Relaxed structures: AuCuIn4

Biaxial strain was applied to AuCuIn4 in the (110) plane. Positive strain is tensile. Indices refer to the conventional cell of the ordered crystal (P4/mmm). On the cubic axes of the simpler crystal in which Cu and Au aren't told apart, (110) is of the type {100}. The atoms and the rest of the lattice relaxed, so that the only stress is the imposed one.

AuCuIn4 (P4/mmm), relaxed in OFR2 (VASP):
{"group": "P4/mmm", "cell": {"a": 4.504, "c": 6.463}, "sites": [["Au", "1d", 0.5, 0.5, 0.5], ["Cu", "1a", 0, 0, 0], ["In", "4i", 0, 0.5, 0.2377]]}

AuCuIn4 (P4/mmm), -0.5% biaxial strain in the (110) plane, relaxed in r2SCAN (our DFT code):
{"group": "Cmmm", "cell": {"a": 6.376, "b": 6.451, "c": 6.475}, "sites": [["Au", "2c", 0, 0.5, 0.5], ["Cu", "2a", 0, 0, 0], ["In", "8m", 0.25, 0.25, 0.2379]]}

AuCuIn4 (P4/mmm), -0.5% biaxial strain in the (110) plane, relaxed in PBEsol (our DFT code):
{"group": "Cmmm", "cell": {"a": 6.344, "b": 6.418, "c": 6.43}, "sites": [["Au", "2c", 0, 0.5, 0.5], ["Cu", "2a", 0, 0, 0], ["In", "8m", 0.25, 0.25, 0.238]]}

AuCuIn4 (P4/mmm), +0.5% biaxial strain in the (110) plane, relaxed in r2SCAN (our DFT code):
{"group": "Cmmm", "cell": {"a": 6.373, "b": 6.441, "c": 6.54}, "sites": [["Au", "2c", 0, 0.5, 0.5], ["Cu", "2a", 0, 0, 0], ["In", "8m", 0.25, 0.25, 0.2375]]}

AuCuIn4 (P4/mmm), +0.5% biaxial strain in the (110) plane, relaxed in PBEsol (our DFT code):
{"group": "Cmmm", "cell": {"a": 6.34, "b": 6.408, "c": 6.494}, "sites": [["Au", "2c", 0, 0.5, 0.5], ["Cu", "2a", 0, 0, 0], ["In", "8m", 0.25, 0.25, 0.2377]]}

AuCuIn4 (P4/mmm), +0.5% biaxial strain in the (110) plane, relaxed in HSE06 (our DFT code):
{"group": "Cmmm", "cell": {"a": 6.415, "b": 6.475, "c": 6.529}, "sites": [["Au", "2c", 0, 0.5, 0.5], ["Cu", "2a", 0, 0, 0], ["In", "8m", 0.25, 0.25, 0.239]]}

AuCuIn4 (P4/mmm), +1% biaxial strain in the (110) plane, relaxed in r2SCAN (our DFT code):
{"group": "Cmmm", "cell": {"a": 6.344, "b": 6.473, "c": 6.573}, "sites": [["Au", "2c", 0, 0.5, 0.5], ["Cu", "2a", 0, 0, 0], ["In", "8m", 0.25, 0.25, 0.2374]]}

AuCuIn4 (P4/mmm), +1% biaxial strain in the (110) plane, relaxed in PBEsol (our DFT code):
{"group": "Cmmm", "cell": {"a": 6.31, "b": 6.44, "c": 6.526}, "sites": [["Au", "2c", 0, 0.5, 0.5], ["Cu", "2a", 0, 0, 0], ["In", "8m", 0.25, 0.25, 0.2376]]}

AuCuIn4 (P4/mmm), +1% biaxial strain in the (110) plane, relaxed in LDA (GPAW):
{"group": "Cmmm", "cell": {"a": 6.218, "b": 6.353, "c": 6.43}, "sites": [["Au", "2c", 0, 0.5, 0.5], ["Cu", "2a", 0, 0, 0], ["In", "8m", 0.25, 0.25, 0.2366]]}

AuCuIn4 (P4/mmm), +1% biaxial strain in the (110) plane, relaxed in OFR2 (VASP):
{"group": "Cmmm", "cell": {"a": 6.309, "b": 6.434, "c": 6.527}, "sites": [["Au", "2c", 0, 0.5, 0.5], ["Cu", "2a", 0, 0, 0], ["In", "8m", 0.25, 0.25, 0.2375]]}

AuCuIn4 (P4/mmm), +1% biaxial strain in the (110) plane, relaxed in r2SCAN+SOC (our DFT code):
{"group": "Cmmm", "cell": {"a": 6.34, "b": 6.471, "c": 6.533}, "sites": [["Au", "2c", 0, 0.5, 0.5], ["Cu", "2a", 0, 0, 0], ["In", "8m", 0.25, 0.25, 0.2383]]}

AuCuIn4 (P4/mmm), +1% biaxial strain in the (110) plane, relaxed in HSE06 (our DFT code):
{"group": "Cmmm", "cell": {"a": 6.387, "b": 6.507, "c": 6.562}, "sites": [["Au", "2c", 0, 0.5, 0.5], ["Cu", "2a", 0, 0, 0], ["In", "8m", 0.25, 0.25, 0.239]]}

AuCuIn4 (P4/mmm), +1% biaxial strain in the (110) plane, other dimensions held, relaxed in r2SCAN (our DFT code):
{"group": "Cmmm", "cell": {"a": 6.408, "b": 6.473, "c": 6.573}, "sites": [["Au", "2c", 0, 0.5, 0.5], ["Cu", "2a", 0, 0, 0], ["In", "8m", 0.25, 0.25, 0.2377]]}

AuCuIn4 (P4/mmm), +1% biaxial strain in the (110) plane, other dimensions held, relaxed in PBEsol (our DFT code):
{"group": "Cmmm", "cell": {"a": 6.376, "b": 6.44, "c": 6.526}, "sites": [["Au", "2c", 0, 0.5, 0.5], ["Cu", "2a", 0, 0, 0], ["In", "8m", 0.25, 0.25, 0.2379]]}

AuCuIn4 (P4/mmm), +1% biaxial strain in the (110) plane, other dimensions held, relaxed in HSE06 (our DFT code):
{"group": "Cmmm", "cell": {"a": 6.442, "b": 6.507, "c": 6.562}, "sites": [["Au", "2c", 0, 0.5, 0.5], ["Cu", "2a", 0, 0, 0], ["In", "8m", 0.25, 0.25, 0.2393]]}
